Crystal record: LaY3Mn4Si4 (P4mm)

The starting structure is Materials Project mp-1222977.

Method
VASP relaxed the atoms and the lattice in PBE, with PBE PAW potentials (Si, Mn_pv, Y_sv, La), a 520 eV cutoff, Gaussian smearing of 0.1 eV and 7×7×1 k-points along the computed cell's own vectors. The spins are collinear and spin–orbit coupling is left out, so no moment has an orbital part. An atom's moment is the part within a sphere round it, so the atoms' moments needn't add up to the cell's. In a test, such moments on V to Ni lay typically 0.2 to 0.4 μB from measured ordered moments. In a test, a search of spin orders like the one below ended with antiparallel spins for three in four known antiferromagnets, and with parallel ones for seven in eight ferromagnets.

Computing times, on virtual CPUs of a shared Intel Xeon server
Method | k-points | Work | Runs | Total CPU time
PBE (VASP) | 7×7×1 | 1 cell of 24 atoms, relaxed | 10 | 26 h
A total includes any relaxation, mostly from another method's geometry, and further runs for band edges, spin states, other properties or references, whose cells and meshes can differ.

The PBE formation energy is against the pure elements, each relaxed by the same method, and has no fitted corrections. In a test on known compounds, such values lay typically 0.05 eV per atom from measured enthalpies, and over 0.18 in one case of ten. It doesn't show whether the crystal is stable against other compounds.

Structure
The crystal is tetragonal (P4mm). Its 24-atom cell in POSCAR format:
LaY3Mn4Si4
1.0
3.9283 0 0
0 3.9283 0
0 0 29.7297
Si Mn Y La
8 8 6 2
Direct
0.5 0.5 0.206
0.5 0.5 0.4465
0 0 0.0409
0 0 0.3025
0.5 0.5 0.706
0.5 0.5 0.9465
0 0 0.5409
0 0 0.8025
0.5 0 0.4944
0.5 0 0.254
0 0.5 0.4944
0 0.5 0.254
0.5 0 0.9944
0.5 0 0.754
0 0.5 0.9944
0 0.5 0.754
0.5 0.5 0.3332
0 0 0.1753
0 0 0.4159
0.5 0.5 0.8332
0 0 0.6753
0 0 0.9159
0.5 0.5 0.0831
0.5 0.5 0.5831

Spin moments in μB, in the same order of atoms:
PBE: −0.07 −0.06 0.07 −0.06 0.07 0.06 −0.07 0.06 2.03 2.01 2.03 2.01 −2.03 −2.01 −2.03 −2.01 −0.09 0.00 −0.09 0.09 0.00 0.09 −0.01 0.01

Results
Property | Method and value
Net spin moment of the 24-atom cell | PBE gives 0.00 μB
Formation energy | PBE gives −0.556 eV/atom
Volume | PBE gives 19.12 Å³ per atom

In PBE the state given has antiparallel spins that cancel, and no gap or one of under 0.1 eV. Its spins started with sizes of 4 μB on Mn. The cell was doubled to hold this order. The crystal was first relaxed from a start with parallel spins, and two other patterns of signs were then tried at that geometry. The lower lay 3 meV per atom of Mn below the first state, so it was relaxed in its turn and is the one given. The first had antiparallel spins that don't cancel, with a net moment of 0.24 μB for this cell. So small a difference leaves the true order open. The relaxation kept the symmetry of the atoms and their starting spins. Any distortions of under 0.02 Å were then averaged out.